Relaxed structures: BaZrO3

In BaZrO3, one Ba atom in 7 was replaced by K, La or Pb. All runs used one cell of 35 atoms, in which the atoms and the lattice relaxed.

K substituting for Ba in BaZrO3 (Pm-3m), 1 in 7, relaxed in PBEsol (GPAW):
{"group": "R-3", "cell": {"a": 15.633, "c": 7.235}, "sites": [["Ba", "18f", 0.0472, 0.8094, 0.1664], ["K", "3b", 0, 0, 0.5], ["O", "9d", 0, 0.5, 0.5], ["O", "18f", 0.0241, 0.9032, 0.8384], ["O", "18f", 0.0243, 0.4038, 0.8302], ["O", "18f", 0.0735, 0.2192, 0.4991], ["Zr", "3a", 0, 0, 0], ["Zr", "18f", 0.0471, 0.8105, 0.6663]]}

Pb substituting for Ba in BaZrO3 (Pm-3m), 1 in 7, relaxed in PBEsol (GPAW) (doubtful: the result may have an error that comes from the set-up or the analysis):
{"group": "R3", "cell": {"a": 15.621, "c": 7.244}, "sites": [["Ba", "9b", 0.047, 0.239, 0.0218], ["Ba", "9b", 0.1425, 0.7149, 0.3537], ["O", "9b", 0.0255, 0.6197, 0.6872], ["O", "9b", 0.0261, 0.1244, 0.7061], ["O", "9b", 0.0702, 0.3571, 0.3591], ["O", "9b", 0.0725, 0.8536, 0.3594], ["O", "9b", 0.1136, 0.0912, 0.0381], ["O", "9b", 0.168, 0.3368, 0.6876], ["O", "9b", 0.1893, 0.4498, 0.0273], ["Pb", "3a", 0, 0, 0.2896], ["Zr", "3a", 0, 0, 0.8408], ["Zr", "9b", 0.0478, 0.2377, 0.5216], ["Zr", "9b", 0.1431, 0.7148, 0.8577]]}
